Triclinic SnGeBi2Te5 from first principles

This crystal was built from SnGeBi2Te5 (Cm; itself made from Ge2Sb2Te5 by substitution) by rearranging the Sn and Bi atoms into a pattern of space group P1.

How was it computed?
We optimised the atoms and lattice with plane-wave PBEsol in GPAW. We then ran the hybrid HSE06 (VASP) on the result.

Computing times, on virtual CPUs of a shared server
Method | k-points | One run
PBEsol (GPAW) | 3×3×2 | 3.8 min on 6 CPUs
SCAN (VASP) | 3×3×2 | not given
HSE06 (VASP) | 2×2×1 | not given
One run is the wall time to compute the 18-atom cell from scratch, at fixed geometry with those k-points, plus any analysis of its bands, orbitals and charges, which differs between methods.

The HSE06 k-mesh misses a band edge, which was reached by a step of 0.10 eV along the PBEsol bands. Spin-orbit coupling is left out of the properties listed below, though the crystal holds Bi and Te. A review of the runs doubts the band gap from PBEsol (GPAW), PW91 (VASP), PBE (CP2K), SCAN (VASP) and HSE06 (VASP), as the k-points may have missed a band edge, or a crossing of bands.

Where are the atoms?
The crystal is triclinic (P1). Its primitive cell in fractional coordinates:
a, b, c = 7.442, 7.543, 11.582 Å; α, β, γ = 71.26°, 77.77°, 100.24°
Ge 0.7608 0.0253 0.2264
Ge 0.2508 0.0108 0.728
Bi 0.7622 0.6343 0.0394
Bi 0.2663 0.6223 0.5413
Bi 0.2415 0.2007 0.3395
Bi 0.7464 0.7685 0.6573
Te 0.4809 0.7934 0.9036
Te 0.9859 0.7901 0.4005
Te 0.4705 0.381 0.7212
Te 0.9722 0.3855 0.2152
Te 0.0092 0.0164 0.0054
Te 0.5057 0.0143 0.505
Te 0.519 0.5999 0.3046
Te 0.0172 0.6067 0.8025
Te 0.512 0.1899 0.1033
Te 0.0068 0.1889 0.6059
Sn 0.7397 0.1898 0.8439
Sn 0.2528 0.782 0.1571

What does the calculation predict?
Band gap (eV): PBEsol gives 0.23, HSE06 gives 0.57
Formation energy (eV/atom): PBEsol gives −0.153
Volume per atom (Å³): PBEsol gives 32.23

With 4×4×3 k-points in place of 3×3×2, PBEsol gives a band gap of 0.14 eV. Local-orbital PBE in the program CP2K disagrees on the volume per atom, giving 35.31 Å³. PW91 in the program VASP disagrees on the volume per atom, giving 34.72 Å³.

What is known of its stability?
At 0 K, the machine-learned potential PET-OMAD-S finds no imaginary vibration in a supercell of 72 atoms.